Relaxed structures: CaAu10Ag2

In CaAu10Ag2, one Ag atom in 4 was replaced by Li, Mg or Zn. All runs used one cell of 26 atoms, in which the atoms and the lattice relaxed.

CaAu10Ag2 (P-1), relaxed in r2SCAN:
{"group": "P-1", "cell": {"a": 5.625, "b": 7.127, "c": 7.282, "alpha": 81.39, "beta": 67.29, "gamma": 67.1}, "sites": [["Ag", "1c", 0, 0.5, 0], ["Ag", "1e", 0.5, 0.5, 0], ["Au", "1b", 0, 0, 0.5], ["Au", "1f", 0.5, 0, 0.5], ["Au", "2i", 0.0024, 0.6499, 0.3422], ["Au", "2i", 0.2852, 0.2161, 0.2138], ["Au", "2i", 0.3439, 0.6501, 0.6578], ["Au", "2i", 0.499, 0.2163, 0.786], ["Ca", "1a", 0, 0, 0]]}

CaAu10Ag2 (P-1), relaxed in PBEsol:
{"group": "P-1", "cell": {"a": 5.536, "b": 7.073, "c": 7.207, "alpha": 81.47, "beta": 67.43, "gamma": 67.25}, "sites": [["Ag", "1c", 0, 0.5, 0], ["Ag", "1e", 0.5, 0.5, 0], ["Au", "1b", 0, 0, 0.5], ["Au", "1f", 0.5, 0, 0.5], ["Au", "2i", 0.0017, 0.6485, 0.345], ["Au", "2i", 0.284, 0.2174, 0.215], ["Au", "2i", 0.3471, 0.6482, 0.6551], ["Au", "2i", 0.499, 0.2164, 0.786], ["Ca", "1a", 0, 0, 0]]}

CaAu10Ag2 (P-1), relaxed in HISS:
{"group": "P-1", "cell": {"a": 5.58, "b": 7.175, "c": 7.294, "alpha": 81.63, "beta": 67.57, "gamma": 67.61}, "sites": [["Ag", "1c", 0, 0.5, 0], ["Ag", "1e", 0.5, 0.5, 0], ["Au", "1b", 0, 0, 0.5], ["Au", "1f", 0.5, 0, 0.5], ["Au", "2i", 0.0003, 0.3513, 0.6535], ["Au", "2i", 0.2847, 0.2167, 0.215], ["Au", "2i", 0.3446, 0.6488, 0.6534], ["Au", "2i", 0.4994, 0.2168, 0.785], ["Ca", "1a", 0, 0, 0]]}

CaAu10Ag2 (P-1), relaxed in HSE06:
{"group": "P-1", "cell": {"a": 5.596, "b": 7.168, "c": 7.303, "alpha": 81.57, "beta": 67.5, "gamma": 67.47}, "sites": [["Ag", "1c", 0, 0.5, 0], ["Ag", "1e", 0.5, 0.5, 0], ["Au", "1b", 0, 0, 0.5], ["Au", "1f", 0.5, 0, 0.5], ["Au", "2i", 0.0003, 0.649, 0.3455], ["Au", "2i", 0.2849, 0.2164, 0.2146], ["Au", "2i", 0.3446, 0.6492, 0.6545], ["Au", "2i", 0.4993, 0.2167, 0.7852], ["Ca", "1a", 0, 0, 0]]}

Li substituting for Ag in CaAu10Ag2 (P-1), 1 in 4, relaxed in r2SCAN:
26
Lattice="-2.7867 6.5179 -0.0006 2.784 -0.0014 6.7585 8.3302 6.5072 0.0072" pbc="T T T"
Li 1.386 3.256 0.002
Ag 4.111 3.275 0.022
Ca 2.777 6.538 0.02
Ag 4.158 9.769 0.005
Au 0.056 5.075 1.422
Au 5.548 5.118 1.436
Au -0.092 7.92 1.389
Au 5.57 7.944 1.473
Au 0.079 2.302 2.251
Au 2.677 4.185 2.275
Au 2.747 8.821 2.319
Au 5.571 10.742 2.301
Au -1.375 6.518 3.394
Au 1.385 6.515 3.381
Au 4.144 6.511 3.367
Au 6.943 6.509 3.384
Au 8.352 10.715 4.45
Au 2.879 2.327 4.486
Au 5.477 4.209 4.511
Au 5.529 8.794 4.467
Au 8.316 5.074 5.296
Au 8.338 7.9 5.333
Au 2.713 7.954 5.339
Au 2.861 5.109 5.372
Ag 1.445 3.236 6.74
Ca 8.323 12.998 6.749

Li substituting for Ag in CaAu10Ag2 (P-1), 1 in 4, relaxed in PBEsol:
26
Lattice="-2.7287 6.4763 -0.0034 2.7411 0.0022 6.685 8.2169 6.4913 0.0044" pbc="T T T"
Li 1.372 3.242 0
Ag 4.045 3.275 0.016
Ca 2.755 6.517 0.008
Ag 4.116 9.726 0.001
Au 0.072 5.05 1.399
Au 5.473 5.093 1.429
Au -0.067 7.892 1.387
Au 5.497 7.91 1.45
Au 0.062 2.299 2.259
Au 2.667 4.168 2.281
Au 2.711 8.787 2.304
Au 5.526 10.68 2.291
Au -1.342 6.469 3.346
Au 1.378 6.481 3.341
Au 4.099 6.493 3.336
Au 6.851 6.489 3.345
Au 2.818 2.318 4.405
Au 0.046 4.176 4.378
Au 5.423 4.187 4.426
Au 5.448 8.774 4.396
Au 8.205 5.067 5.24
Au 2.824 5.07 5.295
Au 2.685 7.913 5.283
Au 8.229 7.884 5.26
Ag 1.44 3.212 6.669
Ca 8.218 12.936 6.678

Li substituting for Ag in CaAu10Ag2 (P-1), 1 in 4, relaxed in HISS:
26
Lattice="-2.7718 6.5971 0 2.7651 -0.0025 6.7612 8.2797 6.5837 0.0037" pbc="T T T"
Li 1.377 3.295 0.001
Ag 4.081 3.321 0.016
Ca 2.758 6.625 0.012
Ag 4.131 9.886 0.003
Au 0.052 5.131 1.431
Au -0.078 8.028 1.404
Au 5.51 5.168 1.451
Au 5.528 8.035 1.475
Au 0.072 2.334 2.291
Au 2.675 4.242 2.316
Au 5.532 10.857 2.328
Au 2.735 8.93 2.351
Au -1.377 6.593 3.382
Au 1.374 6.593 3.382
Au 4.124 6.592 3.381
Au 6.899 6.586 3.383
Au 2.844 2.346 4.447
Au 5.494 8.911 4.438
Au 8.292 10.839 4.416
Au 5.447 4.254 4.472
Au 8.271 5.136 5.292
Au 8.288 8.004 5.316
Au 2.696 8.054 5.332
Au 2.826 5.157 5.359
Ag 1.438 3.267 6.747
Ca 8.269 13.143 6.755

Li substituting for Ag in CaAu10Ag2 (P-1), 1 in 4, relaxed in HSE06:
26
Lattice="-2.78 6.5841 0 2.7736 -0.0024 6.7642 8.3071 6.5719 0.003" pbc="T T T"
Li 1.382 3.289 0.001
Ag 4.093 3.317 0.016
Ca 2.77 6.612 0.011
Ag 4.145 9.867 0.002
Au 0.052 5.122 1.429
Au 5.53 5.161 1.447
Au -0.08 8.011 1.402
Au 5.546 8.023 1.477
Au 0.075 2.328 2.282
Au 2.679 4.234 2.306
Au 2.743 8.909 2.342
Au 5.556 10.842 2.323
Au -1.378 6.583 3.386
Au 1.379 6.58 3.383
Au 4.136 6.577 3.379
Au 6.922 6.574 3.384
Au 5.509 8.89 4.446
Au 8.321 10.822 4.426
Au 2.858 2.342 4.46
Au 5.462 4.248 4.483
Au 8.299 5.125 5.292
Au 2.705 8.037 5.337
Au 8.314 7.986 5.322
Au 2.837 5.149 5.364
Ag 1.444 3.259 6.749
Ca 8.294 13.12 6.757

Mg substituting for Ag in CaAu10Ag2 (P-1), 1 in 4, relaxed in r2SCAN:
26
Lattice="-2.8186 6.5624 0.0047 2.8076 0.0004 6.6968 8.4402 6.5564 -0.007" pbc="T T T"
Mg 1.405 3.28 -0.001
Ag 4.213 3.264 0.026
Ca 2.859 6.622 0.025
Ag 4.216 9.839 -0.002
Au 0.034 5.106 1.438
Au 5.624 5.154 1.419
Au -0.073 7.962 1.401
Au 5.648 8.002 1.445
Au 0.042 2.263 2.215
Au 2.764 4.258 2.262
Au 2.815 8.893 2.327
Au 5.625 10.827 2.284
Au 4.205 6.573 3.33
Au 7.029 6.558 3.344
Au 1.4 6.561 3.35
Au 7.035 13.105 3.363
Au 2.855 2.302 4.434
Au 5.615 8.852 4.41
Au 8.425 10.786 4.366
Au 5.576 4.297 4.481
Au 8.411 5.114 5.243
Au 2.873 5.16 5.299
Au 2.766 8.017 5.263
Au 8.434 7.962 5.27
Ag 1.405 3.295 6.669
Ca 8.381 13.057 6.668

Mg substituting for Ag in CaAu10Ag2 (P-1), 1 in 4, relaxed in PBEsol:
26
Lattice="-2.7611 6.5205 0.0038 2.756 0.0019 6.6484 8.297 6.527 -0.0105" pbc="T T T"
Mg 1.384 3.262 -0.002
Ag 4.135 3.262 0.014
Ca 2.815 6.589 0.009
Ag 4.152 9.786 -0.005
Au 0.034 5.081 1.425
Au 5.528 5.125 1.41
Au -0.045 7.924 1.398
Au 5.547 7.959 1.433
Au 0.032 2.274 2.243
Au 2.738 4.225 2.274
Au 2.763 8.846 2.313
Au 5.544 10.754 2.282
Au 1.381 6.523 3.324
Au 4.139 6.536 3.311
Au 6.911 6.526 3.317
Au 6.921 13.037 3.328
Au 8.296 10.727 4.325
Au 2.786 2.3 4.371
Au 5.492 4.252 4.402
Au 5.516 8.819 4.356
Au 8.274 5.094 5.201
Au 8.293 7.928 5.225
Au 2.729 7.965 5.224
Au 2.808 5.122 5.251
Ag 1.389 3.264 6.631
Ca 8.245 12.985 6.629

Mg substituting for Ag in CaAu10Ag2 (P-1), 1 in 4, relaxed in HISS:
26
Lattice="-2.7866 6.6422 0.0062 2.7813 0.0043 6.708 8.3757 6.6498 -0.0094" pbc="T T T"
Mg 1.397 3.323 -0.001
Ag 4.174 3.32 0.018
Ca 2.836 6.713 0.013
Ag 4.192 9.969 -0.002
Au 0.044 5.176 1.434
Au 5.575 5.212 1.438
Au -0.053 8.082 1.421
Au 5.604 8.104 1.445
Au 0.034 2.308 2.268
Au 2.759 4.319 2.308
Au 5.589 10.959 2.315
Au 2.801 9.006 2.353
Au 4.18 6.67 3.349
Au 6.976 6.65 3.349
Au 1.395 6.646 3.356
Au 6.985 13.272 3.354
Au 2.817 2.331 4.399
Au 5.542 4.343 4.439
Au 5.576 8.983 4.388
Au 8.364 10.936 4.35
Au 2.842 5.211 5.291
Au 8.347 5.196 5.252
Au 2.745 8.117 5.278
Au 8.377 8.088 5.259
Ag 1.402 3.33 6.689
Ca 8.329 13.229 6.69

Mg substituting for Ag in CaAu10Ag2 (P-1), 1 in 4, relaxed in HSE06:
26
Lattice="-2.7983 6.6281 0.0059 2.7908 0.0031 6.713 8.401 6.6315 -0.0091" pbc="T T T"
Mg 1.401 3.315 -0.001
Ag 4.187 3.311 0.019
Ca 2.845 6.696 0.015
Ag 4.202 9.945 -0.002
Au 0.04 5.162 1.438
Au 5.593 5.203 1.434
Au -0.057 8.057 1.416
Au 5.62 8.086 1.448
Au 0.038 2.299 2.258
Au 2.761 4.308 2.298
Au 2.807 8.984 2.348
Au 5.603 10.936 2.31
Au 4.19 6.65 3.348
Au 1.397 6.631 3.359
Au 6.997 6.632 3.351
Au 7.005 13.243 3.36
Au 2.831 2.325 4.413
Au 5.592 8.956 4.398
Au 8.388 10.909 4.36
Au 5.554 4.334 4.454
Au 2.851 5.204 5.301
Au 8.373 5.179 5.254
Au 2.754 8.099 5.279
Au 8.4 8.061 5.268
Ag 1.405 3.322 6.692
Ca 8.35 13.196 6.693

Zn substituting for Ag in CaAu10Ag2 (P-1), 1 in 4, relaxed in r2SCAN:
26
Lattice="-2.7382 6.5069 -0.0023 2.8138 0.0305 6.7227 8.4592 6.6134 0.022" pbc="T T T"
Ag -1.332 3.269 0.002
Zn 1.43 3.28 0.005
Ca 2.888 6.613 0.03
Ag 4.291 9.84 0.015
Au 0.193 5.071 1.418
Au -0.028 7.942 1.409
Au 5.696 7.998 1.437
Au 5.605 5.176 1.474
Au 0.04 2.242 2.233
Au 2.877 4.279 2.293
Au 2.794 8.902 2.336
Au 5.691 10.811 2.298
Au 1.468 6.549 3.365
Au 7.067 6.602 3.377
Au 4.256 6.673 3.397
Au 7.14 13.038 3.355
Au 2.797 2.312 4.44
Au 0.142 4.196 4.394
Au 5.634 4.349 4.5
Au 5.704 8.899 4.455
Au 2.964 5.155 5.322
Au 8.437 5.206 5.318
Au 2.743 8.026 5.313
Au 8.529 8.028 5.28
Ag 7.006 3.322 6.73
Ca 8.508 13.098 6.723

Zn substituting for Ag in CaAu10Ag2 (P-1), 1 in 4, relaxed in PBEsol:
26
Lattice="-2.685 6.4683 -0.0012 2.7535 0.029 6.6703 8.3091 6.5802 0.0074" pbc="T T T"
Zn 1.406 3.262 0.002
Ag 4.11 3.297 0.007
Ca 2.836 6.577 0.01
Ag 4.218 9.786 0.005
Au 0.163 5.048 1.406
Au 5.523 5.149 1.449
Au -0.011 7.909 1.403
Au 5.584 7.961 1.427
Au 0.023 2.261 2.259
Au 2.82 4.242 2.297
Au 2.759 8.848 2.316
Au 5.629 10.743 2.288
Au 1.44 6.511 3.336
Au 6.937 6.567 3.34
Au 7.01 12.996 3.32
Au 4.18 6.605 3.36
Au 2.745 2.311 4.377
Au 0.122 4.173 4.356
Au 5.542 4.292 4.414
Au 5.561 8.858 4.392
Au 8.352 7.985 5.232
Au 2.892 5.112 5.269
Au 8.291 5.172 5.254
Au 2.718 7.973 5.266
Ag 1.455 3.257 6.667
Ca 8.353 13.025 6.669

Zn substituting for Ag in CaAu10Ag2 (P-1), 1 in 4, relaxed in HISS:
26
Lattice="-2.7167 6.5872 0.0009 2.7785 0.0286 6.7225 8.3983 6.6974 0.0008" pbc="T T T"
Zn 1.42 3.321 0
Ag 4.158 3.354 0.004
Ca 2.86 6.694 0.011
Ag 4.261 9.963 0.001
Au 0.167 5.129 1.426
Au -0.015 8.056 1.414
Au 5.64 8.107 1.442
Au 5.58 5.239 1.463
Au 0.024 2.291 2.281
Au 2.851 4.329 2.323
Au 2.793 9.004 2.348
Au 5.681 10.946 2.313
Au 7.08 13.233 3.334
Au 1.451 6.629 3.362
Au 4.221 6.722 3.391
Au 7.009 6.684 3.362
Au 2.768 2.342 4.4
Au 0.109 4.254 4.376
Au 5.595 4.38 4.442
Au 5.62 9.01 4.412
Au 2.917 5.202 5.31
Au 8.378 5.261 5.282
Au 2.736 8.129 5.299
Au 8.438 8.129 5.261
Ag 1.461 3.317 6.719
Ca 8.441 13.262 6.714

Zn substituting for Ag in CaAu10Ag2 (P-1), 1 in 4, relaxed in HSE06:
26
Lattice="-2.7312 6.5773 -0.0007 2.7908 0.0258 6.7283 8.4235 6.6791 0.0031" pbc="T T T"
Zn 1.423 3.314 0.001
Ag 4.171 3.341 0.003
Ca 2.87 6.68 0.008
Ag 4.269 9.942 0.002
Au 0.164 5.128 1.42
Au -0.017 8.042 1.419
Au 5.659 8.084 1.439
Au 5.59 5.223 1.467
Au 0.028 2.285 2.275
Au 2.854 4.323 2.317
Au 2.802 8.981 2.34
Au 5.683 10.921 2.31
Au 7.096 13.198 3.337
Au 1.453 6.616 3.364
Au 4.234 6.712 3.395
Au 7.03 6.667 3.366
Au 2.783 2.331 4.413
Au 0.104 4.25 4.388
Au 5.646 8.989 4.422
Au 5.609 4.369 4.454
Au 2.923 5.189 5.31
Au 8.402 5.249 5.294
Au 2.741 8.103 5.309
Au 8.471 8.11 5.266
Ag 1.466 3.313 6.727
Ca 8.459 13.23 6.724
